Relaxed structures: NiFe

The amount of Sn in NiFe was varied, by putting it in place of one Ni atom in cells of 32, 16 and 8 atoms. In each cell the atoms and the lattice relaxed.

NiFe (P4/mmm), spin-polarized, relaxed in vdW-DF-C09 (SIESTA):
{"group": "P4/mmm", "cell": {"a": 2.475, "c": 3.518}, "sites": [["Fe", "1a", 0, 0, 0], ["Ni", "1d", 0.5, 0.5, 0.5]]}

Sn substituting for Ni in NiFe (P4/mmm), 6.25% Sn, spin-polarized, relaxed in PBEsol (our DFT code):
{"group": "I4/mmm", "cell": {"a": 9.93, "c": 7.17}, "sites": [["Fe", "16k", 0.1241, 0.3759, 0.25], ["Fe", "16m", 0.1292, 0.1292, 0.2622], ["Ni", "2b", 0, 0, 0.5], ["Ni", "4c", 0, 0.5, 0], ["Ni", "8h", 0.2474, 0.2474, 0], ["Ni", "8i", 0, 0.256, 0], ["Ni", "8j", 0, 0.2531, 0.5], ["Sn", "2a", 0, 0, 0]]}

Sn substituting for Ni in NiFe (P4/mmm), 6.25% Sn, spin-polarized, relaxed in r2SCAN (VASP):
{"group": "I4/mmm", "cell": {"a": 10.06, "c": 7.234}, "sites": [["Fe", "16k", 0.124, 0.376, 0.25], ["Fe", "16m", 0.1293, 0.1293, 0.2645], ["Ni", "2b", 0, 0, 0.5], ["Ni", "4c", 0, 0.5, 0], ["Ni", "8h", 0.2468, 0.2468, 0], ["Ni", "8i", 0, 0.255, 0], ["Ni", "8j", 0, 0.2535, 0.5], ["Sn", "2a", 0, 0, 0]]}

Sn substituting for Ni in NiFe (P4/mmm), 12.5% Sn, spin-polarized, relaxed in PBEsol (our DFT code):
{"group": "I4/mmm", "cell": {"a": 7.054, "c": 7.284}, "sites": [["Fe", "16n", 0, 0.2565, 0.2588], ["Ni", "2b", 0, 0, 0.5], ["Ni", "4c", 0, 0.5, 0], ["Ni", "8h", 0.2449, 0.2449, 0.5], ["Sn", "2a", 0, 0, 0]]}

Sn substituting for Ni in NiFe (P4/mmm), 12.5% Sn, spin-polarized, relaxed in r2SCAN (VASP):
{"group": "I4/mmm", "cell": {"a": 7.153, "c": 7.374}, "sites": [["Fe", "16n", 0, 0.2567, 0.2612], ["Ni", "2b", 0, 0, 0.5], ["Ni", "4c", 0, 0.5, 0], ["Ni", "8h", 0.2463, 0.2463, 0.5], ["Sn", "2a", 0, 0, 0]]}

Sn substituting for Ni in NiFe (P4/mmm), 25% Sn, spin-polarized, relaxed in PBEsol (our DFT code):
{"group": "I4/mmm", "cell": {"a": 5.018, "c": 7.598}, "sites": [["Fe", "8f", 0.25, 0.25, 0.25], ["Ni", "2a", 0, 0, 0], ["Ni", "4c", 0, 0.5, 0], ["Sn", "2b", 0, 0, 0.5]]}

Sn substituting for Ni in NiFe (P4/mmm), 25% Sn, spin-polarized, relaxed in r2SCAN (VASP):
{"group": "I4/mmm", "cell": {"a": 5.093, "c": 7.684}, "sites": [["Fe", "8f", 0.25, 0.25, 0.25], ["Ni", "2a", 0, 0, 0], ["Ni", "4c", 0, 0.5, 0], ["Sn", "2b", 0, 0, 0.5]]}

Sn substituting for Ni in NiFe (P4/mmm), 25% Sn, spin-polarized, relaxed in HSE06 (our DFT code):
{"group": "I4/mmm", "cell": {"a": 5.118, "c": 7.885}, "sites": [["Fe", "8f", 0.25, 0.25, 0.25], ["Ni", "2a", 0, 0, 0], ["Ni", "4c", 0, 0.5, 0], ["Sn", "2b", 0, 0, 0.5]]}

Sn substituting for Ni in NiFe (P4/mmm), 25% Sn, spin-polarized, relaxed in HISS (our DFT code):
{"group": "I4/mmm", "cell": {"a": 5.093, "c": 8.055}, "sites": [["Fe", "8f", 0.25, 0.25, 0.25], ["Ni", "2a", 0, 0, 0], ["Ni", "4c", 0, 0.5, 0], ["Sn", "2b", 0, 0, 0.5]]}

Sn substituting for Ni in NiFe (P4/mmm), 25% Sn, spin-polarized, relaxed in vdW-DF-C09 (SIESTA):
{"group": "I4/mmm", "cell": {"a": 5.033, "c": 7.633}, "sites": [["Fe", "8f", 0.25, 0.25, 0.25], ["Ni", "2a", 0, 0, 0], ["Ni", "4c", 0, 0.5, 0], ["Sn", "2b", 0, 0, 0.5]]}
